Relaxed structures: Ge

In pure Ge, a fraction x of the Ge atoms was replaced by Sn. Every composition used one cell of 4 atoms, and the atoms and the lattice relaxed.

Ge (I41/amd), relaxed in PBE (VASP):
{"group": "I4_1/amd", "origin": 2, "cell": {"a": 4.074, "c": 5.75}, "sites": [["Ge", "4a", 0, 0.25, 0.875]]}

SnGe (I-4m2), relaxed in PBE (VASP):
{"group": "I-4m2", "cell": {"a": 4.394, "c": 6.212}, "sites": [["Ge", "2b", 0, 0, 0.5], ["Sn", "2d", 0, 0.5, 0.75]]}

Sn3Ge (P-4m2), relaxed in PBE (VASP):
{"group": "P-4m2", "cell": {"a": 4.547, "c": 6.449}, "sites": [["Ge", "1d", 0, 0, 0.5], ["Sn", "1b", 0.5, 0.5, 0], ["Sn", "2g", 0, 0.5, 0.7341]]}

Sn (I41/amd), relaxed in PBE (VASP):
{"group": "I4_1/amd", "origin": 2, "cell": {"a": 4.705, "c": 6.65}, "sites": [["Sn", "4a", 0, 0.25, 0.875]]}
